Relaxed structures: Cd2STe

In Cd2STe, every Cd atom was replaced by Zn or Hg. Each began in the structure of Cd2STe, and the atoms and the lattice relaxed within its symmetry.

Cd2STe (P3m1), relaxed in PBEsol (VASP):
{"group": "P3m1", "cell": {"a": 4.351, "c": 7.147}, "sites": [["Cd", "1a", 0, 0, 0.5281], ["Cd", "1c", "2/3", "1/3", 0.9757], ["S", "1a", 0, 0, 0.8807], ["Te", "1c", "2/3", "1/3", 0.3695]]}

Cd2STe (P3m1), relaxed in rSCAN (VASP):
{"group": "P3m1", "cell": {"a": 4.393, "c": 7.205}, "sites": [["Cd", "1a", 0, 0, 0.5276], ["Cd", "1c", "2/3", "1/3", 0.976], ["S", "1a", 0, 0, 0.8803], ["Te", "1c", "2/3", "1/3", 0.37]]}

Zn2STe (P3m1), relaxed in rSCAN (VASP):
{"group": "P3m1", "cell": {"a": 4.065, "c": 6.685}, "sites": [["S", "1a", 0, 0, 0.8775], ["Te", "1c", "2/3", "1/3", 0.3715], ["Zn", "1a", 0, 0, 0.5297], ["Zn", "1c", "2/3", "1/3", 0.9753]]}

Zn2STe (P3m1), relaxed in LDA (SIESTA):
{"group": "P3m1", "cell": {"a": 4.013, "c": 6.636}, "sites": [["S", "1a", 0, 0, 0.8789], ["Te", "1c", "2/3", "1/3", 0.3696], ["Zn", "1a", 0, 0, 0.5322], ["Zn", "1c", "2/3", "1/3", 0.9733]]}

Hg2STe (P3m1), relaxed in PBEsol (VASP):
{"group": "P3m1", "cell": {"a": 4.381, "c": 7.21}, "sites": [["Hg", "1a", 0, 0, 0.5272], ["Hg", "1c", "2/3", "1/3", 0.9784], ["S", "1a", 0, 0, 0.8789], ["Te", "1c", "2/3", "1/3", 0.3695]]}

Hg2STe (P3m1), relaxed in rSCAN (VASP):
{"group": "P3m1", "cell": {"a": 4.425, "c": 7.274}, "sites": [["Hg", "1a", 0, 0, 0.5266], ["Hg", "1c", "2/3", "1/3", 0.9795], ["S", "1a", 0, 0, 0.878], ["Te", "1c", "2/3", "1/3", 0.3698]]}

Hg2STe (P3m1), relaxed in LDA (SIESTA):
{"group": "P3m1", "cell": {"a": 4.337, "c": 7.119}, "sites": [["Hg", "1a", 0, 0, 0.5292], ["Hg", "1c", "2/3", "1/3", 0.975], ["S", "1a", 0, 0, 0.8812], ["Te", "1c", "2/3", "1/3", 0.3687]]}

Hg2STe (P3m1), held on the lattice of Cd2STe, relaxed in PBEsol (VASP):
{"group": "P3m1", "cell": {"a": 4.351, "c": 7.147}, "sites": [["Hg", "1a", 0, 0, 0.5276], ["Hg", "1c", "2/3", "1/3", 0.9773], ["S", "1a", 0, 0, 0.88], ["Te", "1c", "2/3", "1/3", 0.369]]}

Hg2STe (P3m1), held on the lattice of Cd2STe, relaxed in PBE (Quantum ESPRESSO):
{"group": "P3m1", "cell": {"a": 4.417, "c": 7.256}, "sites": [["Hg", "1a", 0, 0, 0.5284], ["Hg", "1c", "2/3", "1/3", 0.9771], ["S", "1a", 0, 0, 0.8797], ["Te", "1c", "2/3", "1/3", 0.3688]]}

Hg2STe (P3m1), held on the lattice of Cd2STe, relaxed in rSCAN (VASP):
{"group": "P3m1", "cell": {"a": 4.393, "c": 7.206}, "sites": [["Hg", "1a", 0, 0, 0.5269], ["Hg", "1c", "2/3", "1/3", 0.9784], ["S", "1a", 0, 0, 0.8792], ["Te", "1c", "2/3", "1/3", 0.3695]]}

Hg2STe (P3m1), held on the lattice of Cd2STe, relaxed in LDA (SIESTA):
{"group": "P3m1", "cell": {"a": 4.303, "c": 7.078}, "sites": [["Hg", "1a", 0, 0, 0.5303], ["Hg", "1c", "2/3", "1/3", 0.974], ["S", "1a", 0, 0, 0.8821], ["Te", "1c", "2/3", "1/3", 0.3677]]}
